Trigonal GaGeSb from first principles

The starting structure is a calculated one from the Alexandria database (agm002066037).

Method
r2SCAN: meta-GGA DFT, gave the structure
PBEsol: plane-wave DFT, relaxed for itself

Computing times, on virtual CPUs of a shared AMD EPYC server
Method | k-points | One run
r2SCAN | 10×10×10 | 72 s on 1 CPU
PBEsol | 10×10×10 | 75 s on 1 CPU
r2SCAN+SOC | 10×10×10 | 1.8 min on 2 CPUs
HSE03 | 8×8×8 | 32 s on 12 CPUs
HSE06 | 8×8×8 | 34 s on 12 CPUs
One run is the wall time to compute the 6-atom cell from scratch, at fixed geometry with those k-points, plus any analysis of its bands, orbitals and charges, which differs between methods.

For the thermal conductivity, force constants were fitted to randomly displaced supercells, with k-meshes of their own, for the phonons' Boltzmann equation with three-phonon, four-phonon and isotope scattering. The crystal is perfect, ordered and at its 0 K volume, and conduction and scattering by electrons are left out. With r2SCAN or PBEsol, half of about 90 measured crystals came within a fifth and nine in ten within a factor of 2, not counting the softest and most anharmonic, for which no value is given. Where a gap was too narrow for Born charges, long-range dipole forces are left out, which in tests changed a value by up to about 10%. A learned potential lacks long-range dipole forces, and is typically 10 to 25% from DFT.

Structure
The crystal is trigonal (R-3m). Its primitive cell in JSON:
{"lattice_angstrom": [[2.1111, 3.6565, 0.0], [-2.1111, 3.6565, 0.0], [0.0, -2.4377, 10.4667]], "species": ["Ga", "Ga", "Ge", "Ge", "Sb", "Sb"], "fractional": [[0.039, 0.039, 0.117], [0.961, 0.961, 0.883], [0.1785, 0.1785, 0.5355], [0.8215, 0.8215, 0.4645], [0.2632, 0.2632, 0.7896], [0.7368, 0.7368, 0.2104]]}

Properties
Method | Formation energy (eV/atom) | Volume per atom (Å³) | Mean lattice thermal conductivity at 300 K (W/(m K)) | Bulk modulus (GPa)
r2SCAN | −0.062 | 26.93 | 22.0 | n/a
PBEsol | −0.001 | 26.69 | 16.7 | 55

It has no band gap in r2SCAN. It has none in HSE03 or HSE06 either.

Stability
At 0 K, r2SCAN finds no imaginary vibration at the zone centre.